NiCoPtAl3 (P4mm)

NiCoPtAl3 was built from RhCoPtAl3 (P4mm; itself made from PtAl by substitution) by replacing Rh by Ni.

The geometry is from PBE (VASP, 450 eV cutoff) under symmetry constraints. Values from the machine-learned potential PET-OMat-S follow a separate relaxation.

Computing times, on virtual CPUs of a shared server
Method | k-points | One run
PBE (VASP) | 13×13×4 | 81 s on 1 CPU
PET-OMat-S | n/a | under 1 s on 1 CPU
One run is the wall time to compute the 6-atom cell from scratch, at fixed geometry with those k-points, plus any analysis of its bands, orbitals and charges, which differs between methods.

The density of states is a broadened average over interpolated bands, and can be 20% or more from the value at the Fermi level itself. The properties listed below are for a state with no moment on Co or Ni.

data_NiCoPtAl3
_symmetry_space_group_name_H-M 'P4mm'
_symmetry_Int_Tables_number 99
_cell_length_a 2.873
_cell_length_b 2.873
_cell_length_c 9.316
_cell_angle_alpha 90
_cell_angle_beta 90
_cell_angle_gamma 90
loop_
_atom_site_label
_atom_site_fract_x
_atom_site_fract_y
_atom_site_fract_z
Al1 0 0 0.9764
Al2 0 0 0.6692
Al3 0 0 0.3539
Co1 0.5 0.5 0.8245
Ni1 0.5 0.5 0.5122
Pt1 0.5 0.5 0.1637

Property | PBE | PET-OMat-S
Formation energy (eV/atom) | −0.721 | −0.724
Volume per atom (Å³) | 12.81 | 12.79
Bulk modulus (GPa) | n/a | 171
Density of states at E_F (states/eV per atom) | 0.50 | n/a

It has no band gap in PBE.

At 0 K, PET-OMat-S finds no imaginary vibration in a supercell of 24 atoms.